Relaxed structures: MgZnO2

One point defect at a time was put into MgZnO2: O vacancy (next to 4 Zn); O vacancy (next to 1 Mg and 3 Zn). The perfect cell has 32 atoms. Its lattice was held, and the atoms relaxed.

MgZnO2 (P3m1), relaxed in RPBE+D4 (our DFT code):
{"group": "P3m1", "cell": {"a": 3.282, "c": 10.345}, "sites": [["Mg", "1b", "1/3", "2/3", 0.0035], ["Mg", "1c", "2/3", "1/3", 0.2528], ["O", "1b", "1/3", "2/3", 0.3053], ["O", "1b", "1/3", "2/3", 0.8108], ["O", "1c", "2/3", "1/3", 0.0602], ["O", "1c", "2/3", "1/3", 0.557], ["Zn", "1b", "1/3", "2/3", 0.499], ["Zn", "1c", "2/3", "1/3", 0.7507]]}

A neutral O vacancy (next to 4 Zn) in MgZnO2 (P3m1), 32-atom cell, relaxed in PBEsol (VASP):
{"group": "P3m1", "cell": {"a": 6.528, "c": 10.287}, "sites": [["Mg", "1a", 0, 0, 0.7472], ["Mg", "1b", "1/3", "2/3", 0.9938], ["Mg", "3d", 0.3314, 0.1657, 0.0001], ["Mg", "3d", 0.5011, 0.0021, 0.7436], ["O", "1a", 0, 0, 0.9391], ["O", "1b", "1/3", "2/3", 0.1881], ["O", "1b", "1/3", "2/3", 0.6944], ["O", "3d", 0.3258, 0.1629, 0.1951], ["O", "3d", 0.3301, 0.1651, 0.6873], ["O", "3d", 0.5011, 0.0022, 0.4442], ["O", "3d", 0.5014, 0.0028, 0.9386], ["Zn", "1a", 0, 0, 0.2776], ["Zn", "1b", "1/3", "2/3", 0.501], ["Zn", "3d", 0.0009, 0.5005, 0.2502], ["Zn", "3d", 0.3097, 0.1548, 0.4937]]}

A neutral O vacancy (next to 4 Zn) in MgZnO2 (P3m1), 32-atom cell, relaxed in RPBE+D4 (our DFT code):
{"group": "P3m1", "cell": {"a": 6.565, "c": 10.345}, "sites": [["Mg", "1a", 0, 0, 0.748], ["Mg", "1b", "1/3", "2/3", 0.9934], ["Mg", "3d", 0.3314, 0.1657, 0.9998], ["Mg", "3d", 0.5011, 0.0022, 0.7437], ["O", "1a", 0, 0, 0.9395], ["O", "1b", "1/3", "2/3", 0.1871], ["O", "1b", "1/3", "2/3", 0.6953], ["O", "3d", 0.3257, 0.1628, 0.1941], ["O", "3d", 0.3299, 0.1649, 0.6883], ["O", "3d", 0.5013, 0.0025, 0.4444], ["O", "3d", 0.5014, 0.0028, 0.9387], ["Zn", "1a", 0, 0, 0.2775], ["Zn", "1b", "1/3", "2/3", 0.501], ["Zn", "3d", 0.0009, 0.5005, 0.25], ["Zn", "3d", 0.3076, 0.1538, 0.4937]]}

A neutral O vacancy (next to 4 Zn) in MgZnO2 (P3m1), 32-atom cell, relaxed in r2SCAN (our DFT code):
{"group": "P3m1", "cell": {"a": 6.517, "c": 10.275}, "sites": [["Mg", "1b", "1/3", "2/3", 0.7473], ["Mg", "1c", "2/3", "1/3", 0.9943], ["Mg", "3d", 0.1677, 0.3353, 0.9998], ["Mg", "3d", 0.3313, 0.1657, 0.7441], ["O", "1b", "1/3", "2/3", 0.939], ["O", "1c", "2/3", "1/3", 0.1884], ["O", "1c", "2/3", "1/3", 0.6942], ["O", "3d", 0.1682, 0.3363, 0.6877], ["O", "3d", 0.1702, 0.3404, 0.1945], ["O", "3d", 0.3309, 0.1654, 0.9389], ["O", "3d", 0.3309, 0.1655, 0.4441], ["Zn", "1b", "1/3", "2/3", 0.2762], ["Zn", "1c", "2/3", "1/3", 0.5008], ["Zn", "3d", 0.1781, 0.3562, 0.494], ["Zn", "3d", 0.334, 0.167, 0.2501]]}

A neutral O vacancy (next to 1 Mg and 3 Zn) in MgZnO2 (P3m1), 32-atom cell, relaxed in PBEsol (VASP):
{"group": "P3m1", "cell": {"a": 6.528, "c": 10.287}, "sites": [["Mg", "1a", 0, 0, 0.9921], ["Mg", "1c", "2/3", "1/3", 0.7463], ["Mg", "3d", 0.1674, 0.3347, 0.7466], ["Mg", "3d", 0.5002, 0.0004, 0.9998], ["O", "1a", 0, 0, 0.6962], ["O", "1c", "2/3", "1/3", 0.4436], ["O", "1c", "2/3", "1/3", 0.9403], ["O", "3d", 0.0004, 0.5002, 0.6929], ["O", "3d", 0.0034, 0.5017, 0.193], ["O", "3d", 0.1656, 0.3313, 0.4416], ["O", "3d", 0.1667, 0.3334, 0.9409], ["Zn", "1a", 0, 0, 0.5026], ["Zn", "1c", "2/3", "1/3", 0.2499], ["Zn", "3d", 0.0011, 0.5005, 0.4985], ["Zn", "3d", 0.1536, 0.3072, 0.2471]]}

A neutral O vacancy (next to 1 Mg and 3 Zn) in MgZnO2 (P3m1), 32-atom cell, relaxed in RPBE+D4 (our DFT code):
{"group": "P3m1", "cell": {"a": 6.565, "c": 10.345}, "sites": [["Mg", "1a", 0, 0, 0.992], ["Mg", "1c", "2/3", "1/3", 0.7462], ["Mg", "3d", 0.1675, 0.335, 0.7469], ["Mg", "3d", 0.5003, 0.0006, 0.9996], ["O", "1a", 0, 0, 0.6978], ["O", "1c", "2/3", "1/3", 0.4441], ["O", "1c", "2/3", "1/3", 0.9402], ["O", "3d", 0.0006, 0.5003, 0.6938], ["O", "3d", 0.0035, 0.5017, 0.1922], ["O", "3d", 0.1653, 0.3306, 0.4413], ["O", "3d", 0.1667, 0.3334, 0.9412], ["Zn", "1a", 0, 0, 0.5037], ["Zn", "1c", "2/3", "1/3", 0.2501], ["Zn", "3d", 0.0016, 0.5008, 0.498], ["Zn", "3d", 0.152, 0.304, 0.2461]]}

A neutral O vacancy (next to 1 Mg and 3 Zn) in MgZnO2 (P3m1), 32-atom cell, relaxed in r2SCAN (our DFT code):
{"group": "P3m1", "cell": {"a": 6.517, "c": 10.275}, "sites": [["Mg", "1a", 0, 0, 0.9911], ["Mg", "1c", "2/3", "1/3", 0.7468], ["Mg", "3d", 0.1675, 0.335, 0.7466], ["Mg", "3d", 0.5, 0.0001, 0.9999], ["O", "1a", 0, 0, 0.6963], ["O", "1c", "2/3", "1/3", 0.4434], ["O", "1c", "2/3", "1/3", 0.9408], ["O", "3d", 0.0002, 0.5001, 0.6928], ["O", "3d", 0.0037, 0.5018, 0.1929], ["O", "3d", 0.1656, 0.3313, 0.4419], ["O", "3d", 0.1667, 0.3335, 0.9407], ["Zn", "1a", 0, 0, 0.5026], ["Zn", "1c", "2/3", "1/3", 0.2498], ["Zn", "3d", 0.001, 0.5005, 0.4981], ["Zn", "3d", 0.1534, 0.3069, 0.2473]]}
